Relaxed structures: Nb6GaPt

Superlattices of Nb6GaPt and Ta6GaPt were built with (111) interfaces. Each has n planes of Nb and then n of Ta, and n was varied. Each stands free: its atoms and lattice relaxed, so the two kinds of layer share one in-plane lattice. The two pure crystals are given unstrained, in the same structure.

Ta3Nb3GaPt (R3), 1 + 1 superlattice, relaxed in PBEsol (VASP):
{"group": "R3", "cell": {"a": 7.255, "c": 8.884}, "sites": [["Ga", "3a", 0, 0, 0.0001], ["Nb", "9b", 0.0011, 0.7503, 0.2507], ["Pt", "3a", 0, 0, 0.5018], ["Ta", "9b", 0.0841, 0.4157, 0.4153]]}

Ta3Nb3GaPt (R-3), 2 + 2 superlattice, relaxed in PBEsol (VASP):
{"group": "R-3", "cell": {"a": 7.253, "c": 17.769}, "sites": [["Ga", "3a", 0, 0, 0], ["Ga", "3b", 0, 0, 0.5], ["Nb", "18f", 0.0053, 0.7522, 0.3738], ["Pt", "6c", 0, 0, 0.2484], ["Ta", "18f", 0.0013, 0.2503, 0.125]]}

Ta6GaPt (Pm-3), relaxed in PBEsol (VASP):
{"group": "Pm-3", "cell": {"a": 5.136}, "sites": [["Ga", "1a", 0, 0, 0], ["Pt", "1b", 0.5, 0.5, 0.5], ["Ta", "6g", 0, 0.2517, 0.5]]}
